Relaxed structures: CuAlSnSe4

In CuAlSnSe4, one Se atom in 20 was replaced by S or Br. All runs used one cell of 35 atoms, in which the atoms and the lattice relaxed.

CuAlSnSe4 (I-4), relaxed in HSE06:
{"group": "I-4", "cell": {"a": 5.662, "c": 11.104}, "sites": [["Al", "2b", 0, 0, 0.5], ["Cu", "2a", 0, 0, 0], ["Se", "8g", 0.2293, 0.2622, 0.6241], ["Sn", "2c", 0, 0.5, 0.25]]}

CuAlSnSe4 (I-4), relaxed in r2SCAN+D3(BJ)-ATM:
{"group": "I-4", "cell": {"a": 5.57, "c": 11.129}, "sites": [["Al", "2b", 0, 0, 0.5], ["Cu", "2a", 0, 0, 0], ["Se", "8g", 0.2266, 0.2704, 0.624], ["Sn", "2c", 0, 0.5, 0.25]]}

S substituting for Se in CuAlSnSe4 (I-4), 1 in 20, relaxed in HSE06:
35
Lattice="2.8328 8.4673 -5.5285 8.4736 -2.8215 -5.5393 -8.4795 2.8075 -5.5412" pbc="T T T"
Sn 0.016 8.457 -13.833
Se 4.122 4.303 -12.436
Se 1.54 6.961 -12.439
Se 7.169 6.97 -12.411
Al 2.829 2.804 -11.079
Cu -0.006 5.62 -11.078
Al -2.82 8.466 -11.082
Cu 5.587 5.707 -11.005
Al 2.858 8.404 -11.029
Se -1.332 1.524 -9.7
Se 4.315 1.513 -9.697
Se 1.344 4.097 -9.695
Se 7 4.14 -9.701
S 4.201 7.096 -9.742
Se -1.338 7.166 -9.705
Se -4.305 9.746 -9.692
Sn 2.826 -0.015 -8.302
Sn -2.826 5.641 -8.303
Sn 2.829 5.656 -8.331
Se 1.296 1.445 -6.879
Se -4.358 1.484 -6.929
Se 6.942 1.48 -6.921
Se -6.933 4.141 -6.926
Se -1.285 4.161 -6.91
Se 4.37 4.18 -6.936
Se 1.308 7.143 -6.926
Cu 2.836 2.837 -5.551
Al 5.649 0 -5.533
Cu -8.473 2.812 -5.545
Cu -2.813 2.799 -5.538
Al 0.005 5.659 -5.544
Se -1.465 1.267 -4.157
Se 4.167 1.305 -4.161
Se 1.491 4.363 -4.167
Sn 0.01 2.821 -2.774

S substituting for Se in CuAlSnSe4 (I-4), 1 in 20, relaxed in PBEsol:
35
Lattice="2.7601 8.2555 -5.5522 8.2591 -2.7516 -5.5625 -8.2638 2.739 -5.5634" pbc="T T T"
Sn 0.014 8.248 -13.89
Se 3.985 4.28 -12.498
Se 1.532 6.701 -12.501
Se 7.011 6.711 -12.467
Al 2.758 2.733 -11.126
Cu -0.002 5.479 -11.121
Cu 5.438 5.565 -11.052
Al 2.789 8.194 -11.078
Al -2.748 8.253 -11.125
S 4.186 6.95 -9.776
Se -1.212 1.518 -9.732
Se 4.296 1.507 -9.732
Se 1.228 3.964 -9.725
Se 6.733 4.007 -9.736
Se -1.217 7.016 -9.735
Se -4.282 9.473 -9.724
Sn 2.765 5.517 -8.364
Sn 2.755 -0.011 -8.339
Sn -2.755 5.498 -8.338
Se -4.28 1.534 -6.964
Se 6.735 1.53 -6.956
Se -6.728 3.952 -6.963
Se 4.292 3.985 -6.969
Se 1.244 7.052 -6.964
Se 1.233 1.497 -6.917
Se -1.22 3.969 -6.948
Al 5.505 0.001 -5.555
Cu -8.259 2.743 -5.567
Cu -2.742 2.73 -5.563
Cu 2.765 2.768 -5.571
Al 0.004 5.52 -5.569
Se -1.515 1.205 -4.17
Se 3.972 1.24 -4.169
Se 1.538 4.288 -4.177
Sn 0.008 2.752 -2.786

S substituting for Se in CuAlSnSe4 (I-4), 1 in 20, relaxed in r2SCAN:
35
Lattice="2.8048 8.3886 -5.5693 8.3928 -2.7957 -5.5793 -8.3975 2.7833 -5.5801" pbc="T T T"
Sn 0.016 8.379 -13.933
Se 4.08 4.294 -12.515
Se 1.529 6.866 -12.519
Se 7.1 6.875 -12.491
Al 2.803 2.778 -11.159
Cu -0.003 5.569 -11.156
Al -2.793 8.386 -11.16
Cu 5.528 5.66 -11.082
Al 2.834 8.327 -11.111
Se -1.288 1.515 -9.78
Se 4.308 1.502 -9.779
Se 1.304 4.058 -9.774
Se 6.899 4.1 -9.783
S 4.201 7.039 -9.822
Se -1.295 7.101 -9.783
Se -4.295 9.654 -9.773
Sn 2.799 -0.012 -8.363
Sn -2.801 5.587 -8.363
Sn 2.809 5.608 -8.391
Se -4.32 1.5 -6.968
Se 6.872 1.497 -6.958
Se -6.865 4.073 -6.965
Se -1.27 4.09 -6.951
Se 4.331 4.107 -6.974
Se 1.293 7.108 -6.966
Se 1.281 1.465 -6.921
Al 5.594 0 -5.573
Cu -8.392 2.788 -5.583
Cu -2.786 2.773 -5.579
Cu 2.808 2.811 -5.59
Al 0.004 5.607 -5.585
Se -1.482 1.252 -4.199
Se 4.092 1.287 -4.201
Se 1.506 4.327 -4.208
Sn 0.008 2.796 -2.794

S substituting for Se in CuAlSnSe4 (I-4), 1 in 20, relaxed in r2SCAN+D3(BJ)-ATM:
35
Lattice="2.7841 8.3292 -5.5436 8.3333 -2.7764 -5.553 -8.337 2.7652 -5.5528" pbc="T T T"
Sn 0.017 8.321 -13.867
Se 4.04 4.278 -12.465
Se 1.531 6.805 -12.468
Se 7.06 6.812 -12.442
Al 2.783 2.759 -11.106
Cu -0.002 5.53 -11.101
Al -2.772 8.328 -11.106
Al 2.815 8.27 -11.058
Cu 5.489 5.62 -11.029
S 4.187 7.004 -9.764
Se -1.263 1.517 -9.723
Se 4.292 1.504 -9.724
Se 1.282 4.019 -9.717
Se 6.836 4.058 -9.729
Se -1.271 7.063 -9.727
Se -4.279 9.575 -9.718
Sn 2.791 5.569 -8.351
Sn 2.78 -0.011 -8.324
Sn -2.781 5.548 -8.323
Se -4.302 1.505 -6.946
Se 1.259 1.47 -6.898
Se 6.811 1.501 -6.934
Se -6.804 4.031 -6.942
Se -1.249 4.047 -6.928
Se 4.312 4.063 -6.95
Se 1.272 7.072 -6.943
Cu -8.331 2.77 -5.556
Cu -2.767 2.754 -5.554
Cu 2.788 2.791 -5.564
Al 0.004 5.568 -5.559
Al 5.554 -0.001 -5.546
Se -1.487 1.233 -4.171
Se 4.046 1.264 -4.172
Se 1.509 4.309 -4.178
Sn 0.007 2.776 -2.781

Br substituting for Se in CuAlSnSe4 (I-4), 1 in 20, spin-polarized, relaxed in HSE06:
35
Lattice="2.841 8.5653 -5.7002 8.4893 -2.7988 -5.6347 -8.4508 2.8857 -5.621" pbc="T T T"
Sn -0.002 8.662 -14.146
Se 4.151 4.395 -12.705
Se 1.542 7.197 -12.731
Se -1.561 10.065 -12.686
Cu 5.965 5.576 -11.592
Al 2.844 2.914 -11.284
Cu 11.302 5.748 -11.304
Cu 0.071 5.806 -11.277
Al -2.766 8.544 -11.233
Br 4.383 7.521 -10.289
Se 4.337 1.623 -9.901
Se 1.39 4.241 -9.928
Se 6.948 4.208 -9.877
Se -4.26 9.909 -9.909
Se -1.337 1.618 -9.845
Se -1.26 7.291 -9.827
Sn 2.861 0.106 -8.472
Sn -2.768 5.734 -8.466
Sn 2.908 5.672 -8.344
Se 1.325 1.687 -7.164
Se 4.444 -1.381 -7.107
Se 6.966 1.551 -7.016
Se -6.96 4.215 -7.02
Se -1.304 4.222 -7.017
Se 1.256 7.161 -6.962
Se 4.412 4.102 -6.891
Al -0.009 0.245 -5.813
Cu -2.848 2.872 -5.652
Al 5.677 0.062 -5.626
Cu 2.803 2.845 -5.563
Al -0.027 5.692 -5.599
Se -1.471 1.345 -4.274
Se 4.179 1.306 -4.211
Se 1.452 4.389 -4.204
Sn -0.015 2.851 -2.795

Br substituting for Se in CuAlSnSe4 (I-4), 1 in 20, spin-polarized, relaxed in PBEsol:
35
Lattice="2.7743 8.3111 -5.696 8.2675 -2.7232 -5.6526 -8.2353 2.7825 -5.6342" pbc="T T T"
Cu 2.784 8.369 -16.943
Sn 0.018 8.393 -14.174
Se 7.159 6.848 -12.813
Se 3.996 4.334 -12.742
Se 1.536 6.855 -12.749
Cu 5.764 5.408 -11.565
Al 2.763 2.79 -11.32
Cu 0.043 5.605 -11.318
Al -2.685 8.288 -11.261
Br 4.342 7.239 -10.249
Se 1.232 4.035 -9.956
Se -1.182 1.614 -9.851
Se 4.31 1.586 -9.914
Se 6.676 4.052 -9.871
Se -4.233 9.568 -9.908
Se -1.129 7.103 -9.846
Sn 2.796 0.066 -8.481
Sn -2.689 5.566 -8.48
Sn 2.797 5.487 -8.383
Se 1.271 1.688 -7.151
Se 6.73 1.606 -7.071
Se -6.744 3.965 -7.054
Se -4.307 1.538 -7.016
Se -1.231 4.007 -7.032
Se 1.19 7.065 -6.98
Se 4.353 3.902 -6.937
Al -0.028 0.202 -5.811
Cu -2.756 2.768 -5.654
Al 5.539 0.063 -5.641
Cu 2.749 2.776 -5.585
Al -0.035 5.542 -5.607
Se -1.513 1.248 -4.257
Se 3.994 1.246 -4.209
Se 1.504 4.301 -4.213
Sn -0.008 2.77 -2.795

Br substituting for Se in CuAlSnSe4 (I-4), 1 in 20, spin-polarized, relaxed in r2SCAN:
35
Lattice="2.8177 8.4814 -5.7417 8.4116 -2.7686 -5.6756 -8.3696 2.8566 -5.6572" pbc="T T T"
Cu 2.829 8.553 -17.039
Sn 0.008 8.582 -14.247
Se 4.106 4.386 -12.788
Se 1.532 7.087 -12.809
Se -1.548 9.998 -12.768
Cu 5.914 5.517 -11.675
Al 2.818 2.886 -11.363
Cu 0.07 5.747 -11.361
Al -2.736 8.462 -11.314
Br 4.385 7.448 -10.377
Se 4.328 1.611 -9.979
Se 1.352 4.204 -10.007
Se 6.851 4.172 -9.961
Se -4.249 9.809 -9.987
Se -1.279 1.615 -9.917
Se -1.207 7.229 -9.912
Sn 2.841 0.102 -8.527
Sn -2.731 5.689 -8.523
Sn 2.897 5.633 -8.411
Se 1.313 1.697 -7.193
Se 4.421 -1.404 -7.145
Se 6.896 1.573 -7.065
Se -6.892 4.134 -7.055
Se -1.291 4.148 -7.054
Se 1.239 7.122 -7.001
Se 4.369 4.033 -6.927
Al -0.012 0.236 -5.852
Al 5.631 0.066 -5.666
Cu -2.821 2.839 -5.689
Cu 2.782 2.817 -5.597
Al -0.027 5.636 -5.639
Se -1.487 1.323 -4.315
Se 4.118 1.295 -4.246
Se 1.468 4.35 -4.242
Sn -0.015 2.819 -2.813

Br substituting for Se in CuAlSnSe4 (I-4), 1 in 20, spin-polarized, relaxed in r2SCAN+D3(BJ)-ATM:
35
Lattice="2.8038 8.4191 -5.7061 8.3524 -2.7454 -5.6449 -8.311 2.8282 -5.6246" pbc="T T T"
Cu 2.817 8.488 -16.941
Sn 0.017 8.513 -14.164
Se 4.065 4.367 -12.721
Se 1.541 7.014 -12.741
Cu 5.858 5.487 -11.592
Al 2.8 2.859 -11.3
Cu 0.072 5.7 -11.3
Al -2.713 8.397 -11.253
Br 4.386 7.389 -10.3
Se -1.253 1.612 -9.851
Se 4.314 1.606 -9.913
Se 6.791 4.134 -9.888
Se 1.324 4.151 -9.939
Se -4.227 9.718 -9.917
Se -1.183 7.184 -9.849
Sn 2.823 0.097 -8.477
Sn -2.71 5.648 -8.473
Sn 2.869 5.59 -8.369
Se 1.294 1.694 -7.159
Se 4.404 -1.41 -7.112
Se -4.344 1.515 -6.999
Se 6.838 1.577 -7.038
Se -6.829 4.079 -7.026
Se -1.269 4.105 -7.021
Se 1.221 7.088 -6.971
Se 4.353 3.995 -6.905
Al -0.008 0.225 -5.815
Cu -2.795 2.809 -5.655
Al 5.593 0.068 -5.635
Cu 2.763 2.799 -5.569
Al -0.028 5.599 -5.606
Se -1.483 1.292 -4.276
Se 4.079 1.28 -4.214
Se 1.473 4.332 -4.21
Sn -0.011 2.797 -2.798
